Relaxed structures: SrCuBi

Films of SrCuBi with (11-20) faces were cut to different thicknesses. Each has the bulk's composition, and bare surfaces. The in-plane lattice was held at the bulk's, and all atoms relaxed.

SrCuBi (P63/mmc), relaxed in r2SCAN:
{"group": "P6_3/mmc", "cell": {"a": 4.631, "c": 8.947}, "sites": [["Bi", "2d", "1/3", "2/3", 0.75], ["Cu", "2c", "1/3", "2/3", 0.25], ["Sr", "2a", 0, 0, 0]]}

SrCuBi (P63/mmc), relaxed in PBEsol:
{"group": "P6_3/mmc", "cell": {"a": 4.595, "c": 8.766}, "sites": [["Bi", "2d", "1/3", "2/3", 0.75], ["Cu", "2c", "1/3", "2/3", 0.25], ["Sr", "2a", 0, 0, 0]]}

SrCuBi (P63/mmc), relaxed in r2SCAN+D3(BJ)-ATM+SOC:
{"group": "P6_3/mmc", "cell": {"a": 4.611, "c": 8.83}, "sites": [["Bi", "2d", "1/3", "2/3", 0.75], ["Cu", "2c", "1/3", "2/3", 0.25], ["Sr", "2a", 0, 0, 0]]}

The (11-20) surface of SrCuBi (P63/mmc), 4.6 Å film, relaxed in r2SCAN:
12
Lattice="8.9466 0 0 0 8.0216 0 0 0 15.2974" pbc="T T F"
Bi 2.237 1.371 6.288
Bi 6.71 6.65 6.288
Sr 0 4.011 6.745
Sr 4.473 4.011 6.745
Cu 6.71 1.177 6.872
Cu 2.237 6.845 6.872
Cu 2.237 2.834 8.426
Cu 6.71 5.187 8.426
Sr 0 0 8.553
Sr 4.473 0 8.553
Bi 6.71 2.64 9.009
Bi 2.237 5.382 9.009

The (11-20) surface of SrCuBi (P63/mmc), 4.6 Å film, relaxed in PBEsol:
12
Lattice="8.7663 0 0 0 7.9585 0 0 0 15.2974" pbc="T T F"
Bi 2.192 1.33 6.273
Bi 6.575 6.629 6.273
Sr 0 3.979 6.748
Sr 4.383 3.979 6.748
Cu 6.575 1.206 6.878
Cu 2.192 6.752 6.878
Cu 2.192 2.773 8.419
Cu 6.575 5.185 8.419
Sr 0 0 8.549
Sr 4.383 0 8.549
Bi 6.575 2.65 9.024
Bi 2.192 5.309 9.024

The (11-20) surface of SrCuBi (P63/mmc), 4.6 Å film, relaxed in r2SCAN+D3(BJ)-ATM+SOC:
12
Lattice="8.8304 0 0 0 7.9864 0 0 0 15.2974" pbc="T T F"
Bi 2.208 1.347 6.272
Bi 6.623 6.64 6.272
Sr 0 3.993 6.735
Sr 4.415 3.993 6.735
Cu 6.623 1.208 6.856
Cu 2.208 6.778 6.856
Cu 2.208 2.785 8.441
Cu 6.623 5.201 8.441
Sr 0 0 8.563
Sr 4.415 0 8.563
Bi 6.623 2.646 9.025
Bi 2.208 5.34 9.025

The (11-20) surface of SrCuBi (P63/mmc), 6.9 Å film, relaxed in r2SCAN:
18
Lattice="8.9466 0 0 0 8.0216 0 0 0 17.5949" pbc="T T F"
Bi 2.237 1.52 6.285
Bi 6.71 6.502 6.285
Sr 0 4.011 6.614
Sr 4.473 4.011 6.614
Cu 6.71 0.962 6.901
Cu 2.237 7.059 6.901
Sr 0 0 8.797
Sr 4.473 0 8.797
Cu 2.237 2.457 8.797
Bi 6.71 2.783 8.797
Bi 2.237 5.238 8.797
Cu 6.71 5.564 8.797
Cu 6.71 0.962 10.694
Cu 2.237 7.059 10.694
Sr 0 4.011 10.981
Sr 4.473 4.011 10.981
Bi 2.237 1.52 11.31
Bi 6.71 6.502 11.31

The (11-20) surface of SrCuBi (P63/mmc), 6.9 Å film, relaxed in PBEsol:
18
Lattice="8.7663 0 0 0 7.9585 0 0 0 17.5949" pbc="T T F"
Bi 2.192 1.462 6.293
Bi 6.575 6.497 6.293
Sr 0 3.979 6.594
Sr 4.383 3.979 6.594
Cu 6.575 1.028 6.867
Cu 2.192 6.93 6.867
Sr 0 0 8.797
Sr 4.383 0 8.797
Cu 2.192 2.413 8.797
Bi 6.575 2.801 8.797
Bi 2.192 5.158 8.797
Cu 6.575 5.545 8.797
Cu 6.575 1.028 10.728
Cu 2.192 6.93 10.728
Sr 0 3.979 11.001
Sr 4.383 3.979 11.001
Bi 2.192 1.462 11.301
Bi 6.575 6.497 11.301

The (11-20) surface of SrCuBi (P63/mmc), 6.9 Å film, relaxed in r2SCAN+D3(BJ)-ATM+SOC:
18
Lattice="8.8304 0 0 0 7.9864 0 0 0 17.5949" pbc="T T F"
Bi 2.208 1.479 6.287
Bi 6.623 6.508 6.287
Sr 0 3.993 6.574
Sr 4.415 3.993 6.574
Cu 6.623 1.028 6.843
Cu 2.208 6.958 6.843
Sr 0 0 8.797
Sr 4.415 0 8.797
Cu 2.208 2.442 8.797
Bi 6.623 2.79 8.797
Bi 2.208 5.197 8.797
Cu 6.623 5.545 8.797
Cu 6.623 1.028 10.752
Cu 2.208 6.958 10.752
Sr 0 3.993 11.02
Sr 4.415 3.993 11.02
Bi 2.208 1.479 11.308
Bi 6.623 6.508 11.308

The (11-20) surface of SrCuBi (P63/mmc), 9.2 Å film, relaxed in r2SCAN:
24
Lattice="8.9466 0 0 0 8.0216 0 0 0 19.8923" pbc="T T F"
Bi 2.237 1.477 6.308
Bi 6.71 6.544 6.308
Sr 0 4.011 6.647
Sr 4.473 4.011 6.647
Cu 6.71 1.031 6.843
Cu 2.237 6.991 6.843
Sr 0 0 8.716
Sr 4.473 0 8.716
Cu 2.237 2.599 8.722
Cu 6.71 5.423 8.722
Bi 6.71 2.721 8.82
Bi 2.237 5.301 8.82
Bi 2.237 1.29 11.072
Bi 6.71 6.732 11.072
Cu 6.71 1.412 11.171
Sr 0 4.011 11.176
Sr 4.473 4.011 11.176
Cu 2.237 6.609 11.171
Cu 2.237 2.98 13.049
Cu 6.71 5.041 13.049
Sr 0 0 13.245
Sr 4.473 0 13.245
Bi 6.71 2.534 13.584
Bi 2.237 5.488 13.584

The (11-20) surface of SrCuBi (P63/mmc), 9.2 Å film, relaxed in PBEsol:
24
Lattice="8.7663 0 0 0 7.9585 0 0 0 19.8923" pbc="T T F"
Bi 2.192 1.446 6.318
Bi 6.575 6.512 6.318
Sr 0 3.979 6.672
Sr 4.383 3.979 6.672
Cu 6.575 1.055 6.85
Cu 2.192 6.904 6.85
Sr 0 0 8.72
Sr 4.383 0 8.72
Cu 2.192 2.573 8.721
Cu 6.575 5.385 8.721
Bi 6.575 2.709 8.842
Bi 2.192 5.25 8.842
Bi 2.192 1.27 11.05
Bi 6.575 6.688 11.05
Cu 6.575 1.406 11.171
Sr 0 3.979 11.172
Sr 4.383 3.979 11.172
Cu 2.192 6.552 11.171
Cu 2.192 2.924 13.043
Cu 6.575 5.034 13.043
Sr 0 0 13.221
Sr 4.383 0 13.221
Bi 6.575 2.533 13.574
Bi 2.192 5.425 13.574

The (11-20) surface of SrCuBi (P63/mmc), 9.2 Å film, relaxed in r2SCAN+D3(BJ)-ATM+SOC:
24
Lattice="8.8304 0 0 0 7.9864 0 0 0 19.8923" pbc="T T F"
Bi 2.208 1.455 6.301
Bi 6.623 6.531 6.301
Sr 0 3.993 6.64
Sr 4.415 3.993 6.64
Cu 6.623 1.058 6.824
Cu 2.208 6.929 6.824
Sr 0 0 8.716
Sr 4.415 0 8.716
Cu 2.208 2.579 8.72
Cu 6.623 5.407 8.72
Bi 6.623 2.717 8.829
Bi 2.208 5.269 8.829
Bi 2.208 1.276 11.064
Bi 6.623 6.71 11.064
Cu 6.623 1.414 11.172
Sr 0 3.993 11.176
Sr 4.415 3.993 11.176
Cu 2.208 6.572 11.172
Cu 2.208 2.935 13.068
Cu 6.623 5.051 13.068
Sr 0 0 13.252
Sr 4.415 0 13.252
Bi 6.623 2.538 13.591
Bi 2.208 5.449 13.591
